Relaxed structures: Sc6AlN7

In Sc6AlN7, one N atom in 14 (next to 6 Sc) was replaced by C, O or P. All runs used one cell of 28 atoms, in which the atoms and the lattice relaxed.

Sc6AlN7 (R-3), relaxed in r2SCAN+D3(BJ):
{"group": "R-3", "cell": {"a": 8.281, "c": 7.67}, "sites": [["Al", "3b", 0, 0, 0.5], ["N", "3a", 0, 0, 0], ["N", "18f", 0.0465, 0.2315, 0.6621], ["Sc", "18f", 0.0483, 0.2391, 0.168]]}

Sc6AlN7 (R-3), relaxed in HSE06:
{"group": "R-3", "cell": {"a": 8.296, "c": 7.682}, "sites": [["Al", "3b", 0, 0, 0.5], ["N", "3a", 0, 0, 0], ["N", "18f", 0.0465, 0.2319, 0.6623], ["Sc", "18f", 0.0485, 0.239, 0.1683]]}

C substituting for N (next to 6 Sc) in Sc6AlN7 (R-3), 1 in 14, relaxed in r2SCAN:
{"group": "R-3", "cell": {"a": 8.34, "c": 15.437}, "sites": [["Al", "6c", 0, 0, 0.2499], ["C", "3a", 0, 0, 0], ["N", "3b", 0, 0, 0.5], ["N", "18f", 0.0449, 0.2297, 0.669], ["N", "18f", 0.0469, 0.2319, 0.1692], ["Sc", "18f", 0.0471, 0.2383, 0.4157], ["Sc", "18f", 0.0491, 0.2417, 0.9157]]}

C substituting for N (next to 6 Sc) in Sc6AlN7 (R-3), 1 in 14, relaxed in PBEsol:
{"group": "R-3", "cell": {"a": 8.288, "c": 15.344}, "sites": [["Al", "6c", 0, 0, 0.2498], ["C", "3a", 0, 0, 0], ["N", "3b", 0, 0, 0.5], ["N", "18f", 0.045, 0.2303, 0.6687], ["N", "18f", 0.0469, 0.2325, 0.1689], ["Sc", "18f", 0.0468, 0.2383, 0.4159], ["Sc", "18f", 0.0488, 0.2419, 0.9158]]}

C substituting for N (next to 6 Sc) in Sc6AlN7 (R-3), 1 in 14, relaxed in r2SCAN+D3(BJ):
{"group": "R-3", "cell": {"a": 8.307, "c": 15.375}, "sites": [["Al", "6c", 0, 0, 0.2499], ["C", "3a", 0, 0, 0], ["N", "3b", 0, 0, 0.5], ["N", "18f", 0.0449, 0.2296, 0.669], ["N", "18f", 0.0469, 0.2318, 0.1692], ["Sc", "18f", 0.047, 0.2384, 0.4158], ["Sc", "18f", 0.049, 0.2418, 0.9157]]}

O substituting for N (next to 6 Sc) in Sc6AlN7 (R-3), 1 in 14, relaxed in r2SCAN:
{"group": "R-3", "cell": {"a": 8.3, "c": 15.377}, "sites": [["Al", "6c", 0, 0, 0.249], ["N", "3b", 0, 0, 0.5], ["N", "18f", 0.0452, 0.2295, 0.1688], ["N", "18f", 0.0479, 0.2334, 0.6689], ["O", "3a", 0, 0, 0], ["Sc", "18f", 0.0472, 0.2378, 0.4158], ["Sc", "18f", 0.049, 0.2435, 0.915]]}

O substituting for N (next to 6 Sc) in Sc6AlN7 (R-3), 1 in 14, relaxed in PBEsol:
{"group": "R-3", "cell": {"a": 8.251, "c": 15.286}, "sites": [["Al", "6c", 0, 0, 0.2494], ["N", "3b", 0, 0, 0.5], ["N", "18f", 0.0453, 0.2302, 0.1686], ["N", "18f", 0.0479, 0.2338, 0.6686], ["O", "3a", 0, 0, 0], ["Sc", "18f", 0.047, 0.2379, 0.416], ["Sc", "18f", 0.0487, 0.2432, 0.9152]]}

O substituting for N (next to 6 Sc) in Sc6AlN7 (R-3), 1 in 14, relaxed in r2SCAN+D3(BJ):
{"group": "R-3", "cell": {"a": 8.267, "c": 15.315}, "sites": [["Al", "6c", 0, 0, 0.2492], ["N", "3b", 0, 0, 0.5], ["N", "18f", 0.0453, 0.2295, 0.1688], ["N", "18f", 0.0479, 0.2333, 0.6689], ["O", "3a", 0, 0, 0], ["Sc", "18f", 0.0472, 0.2379, 0.4159], ["Sc", "18f", 0.0488, 0.2434, 0.9151]]}

P substituting for N (next to 6 Sc) in Sc6AlN7 (R-3), 1 in 14, relaxed in r2SCAN:
{"group": "R-3", "cell": {"a": 8.437, "c": 15.659}, "sites": [["Al", "6c", 0, 0, 0.2522], ["N", "3b", 0, 0, 0.5], ["N", "18f", 0.0426, 0.2263, 0.6695], ["N", "18f", 0.0516, 0.2349, 0.1692], ["P", "3a", 0, 0, 0], ["Sc", "18f", 0.0445, 0.236, 0.4151], ["Sc", "18f", 0.0515, 0.2559, 0.9118]]}

P substituting for N (next to 6 Sc) in Sc6AlN7 (R-3), 1 in 14, relaxed in PBEsol:
{"group": "R-3", "cell": {"a": 8.382, "c": 15.552}, "sites": [["Al", "6c", 0, 0, 0.2512], ["N", "3b", 0, 0, 0.5], ["N", "18f", 0.0427, 0.2274, 0.6691], ["N", "18f", 0.0518, 0.2349, 0.1689], ["P", "3a", 0, 0, 0], ["Sc", "18f", 0.0441, 0.236, 0.4153], ["Sc", "18f", 0.0516, 0.2565, 0.9122]]}

P substituting for N (next to 6 Sc) in Sc6AlN7 (R-3), 1 in 14, relaxed in r2SCAN+D3(BJ):
{"group": "R-3", "cell": {"a": 8.401, "c": 15.592}, "sites": [["Al", "6c", 0, 0, 0.2516], ["N", "3b", 0, 0, 0.5], ["N", "18f", 0.0426, 0.2265, 0.6695], ["N", "18f", 0.0517, 0.2344, 0.1692], ["P", "3a", 0, 0, 0], ["Sc", "18f", 0.0443, 0.236, 0.4151], ["Sc", "18f", 0.0515, 0.2561, 0.912]]}

P substituting for N (next to 6 Sc) in Sc6AlN7 (R-3), 1 in 14, relaxed in HSE06:
{"group": "R-3", "cell": {"a": 8.419, "c": 15.624}, "sites": [["Al", "6c", 0, 0, 0.252], ["N", "3b", 0, 0, 0.5], ["N", "18f", 0.0426, 0.2267, 0.6694], ["N", "18f", 0.0516, 0.2351, 0.1692], ["P", "3a", 0, 0, 0], ["Sc", "18f", 0.0446, 0.2359, 0.4149], ["Sc", "18f", 0.0515, 0.2559, 0.9117]]}
